Trigonal RbLaIn2I6 from first principles

This crystal was built from RbYIn2I6 (R3) by replacing Y by La.

How was it computed?
Structure relaxed by r2SCAN in our DFT code. Also run on that structure: the hybrid HSE06 (VASP) and the hybrid HISS+SOC (our DFT code). Relaxed separately: PBEsol (our DFT code).

Computing times, on virtual CPUs of a shared Intel Xeon server
Method | k-points | One run
r2SCAN (our DFT code) | 4×4×4 | 2.6 min on 2 CPUs
PBEsol (our DFT code) | 4×4×4 | 2.7 min on 1 CPU
r2SCAN+SOC (our DFT code) | 4×4×4 | 2 min on 8 CPUs
TASK (GPAW) | 4×4×4 | not given
HSE06 (VASP) | 2×2×2 | not given
HISS+SOC (our DFT code) | 2×2×2 | 6.4 min on 4 CPUs
One run is the wall time to compute the 10-atom cell from scratch, at fixed geometry with those k-points, plus any analysis of its bands, orbitals and charges, which differs between methods.

The formation energy's elemental references include the I2 molecule. HISS is a doubly range-separated hybrid on PBE, with exact exchange only at middle range.

Where are the atoms?
The crystal is trigonal, R3 (No. 146, hexagonal axes), with a = 8.759 Å, c = 22.677 Å. Its sites are Rb 3a (0, 0, 0.0060); La 3a (0, 0, 0.4917); In 3a (0, 0, 0.2955), 3a (0, 0, 0.8080); I 9b (0.0386, 0.6394, 0.0678), 9b (0.0105, 0.3781, 0.2323). Rb has 6 I at 3.62 to 3.73 Å; La has 6 I at 3.17 to 3.21 Å; In has 6 I at 3.44 to 3.57 Å.

What does the calculation predict?
Band gap (eV): r2SCAN gives 2.44, HSE06 gives 3.10, PBEsol gives 2.00, HISS+SOC gives 3.20
Formation energy (eV/atom): r2SCAN gives −1.388, PBEsol gives −1.229
Volume per atom (Å³): r2SCAN gives 50.22, PBEsol gives 47.13
Bulk modulus (GPa): PBEsol gives 11
Harmonic-mean hole mass (m_e): r2SCAN gives 0.77, PBEsol gives 0.66
Mean electronic permittivity: r2SCAN gives 4.00, PBEsol gives 4.65
Shear modulus (GPa): PBEsol gives 2
Debye temperature from elasticity (K): PBEsol gives 64

In r2SCAN the valence edge is mainly I p and In s; the conduction edge is mainly La f.

What is known of its stability?
At 0 K, r2SCAN finds a vibration that is very soft or unstable.